Trigonal Ga3Al3P4Sb2 from first principles

This crystal was built from Ga3Al3P4As2 (P3m1; itself made from GaP by substitution) by replacing As by Sb.

We optimised the atoms and lattice with plane-wave HSE06 in our DFT code, keeping the symmetry. For comparison we relaxed it with r2SCAN (our DFT code) and PBEsol+SOC (our DFT code).

Computing times, on virtual CPUs of a shared AMD EPYC server
Method | k-points | One run
HSE06 (our DFT code) | 7×7×1 | 85 s on 2 CPUs
r2SCAN (our DFT code) | 7×7×1 | 28 s on 1 CPU
PBEsol+SOC (our DFT code) | 7×7×1 | 51 s on 2 CPUs
r2SCAN+rVV10 (VASP) | 7×7×1 | not given
HLE17 (VASP) | 7×7×1 | not given
Hartree-Fock (our DFT code) | 4×4×1 | 1.8 min on 1 CPU
One run is the wall time to compute the 12-atom cell from scratch, at fixed geometry with those k-points, plus any analysis of its bands, orbitals and charges, which differs between methods. Semilocal runs correct the energies, forces and stresses of Hartree-Fock (our DFT code) for a coarse k-mesh, and a single run's time leaves them out.

The formation energy's elemental references include orthorhombic P.

The crystal is trigonal (P3m1). Its primitive cell in fractional coordinates:
a, b, c = 4.027, 4.027, 19.81 Å; α, β, γ = 90°, 90°, 120°
Al 0.6667 0.3333 0.3445
Al 0 0 0.5002
Al 0.6667 0.3333 0.8441
P 0 0 0.1201
P 0.6667 0.3333 0.464
P 0 0 0.6197
P 0.6667 0.3333 0.9634
Ga 0 0 0.0004
Ga 0.3333 0.6667 0.1569
Ga 0.3333 0.6667 0.6568
Sb 0.3333 0.6667 0.2901
Sb 0.3333 0.6667 0.7899

At 0 K, PBEsol in the program VASP finds no imaginary vibration at the zone centre.

Property | Method and value
Band gap (eV) | HSE06 gives 0.65, r2SCAN gives 0.28, PBEsol+SOC gives 0.00
Formation energy (eV/atom) | HSE06 gives −0.407, r2SCAN gives −0.402, PBEsol+SOC gives −0.274
Volume per atom (Å³) | HSE06 gives 23.18, r2SCAN gives 23.17, PBEsol+SOC gives 22.99
Bulk modulus (GPa) | HSE06 gives 73, r2SCAN gives 72, PBEsol+SOC gives 69

Hartree-Fock typically makes a semiconductor's gap 5.9 eV too wide. Hartree-Fock in our DFT code disagrees on the band gap, giving 6.16 eV.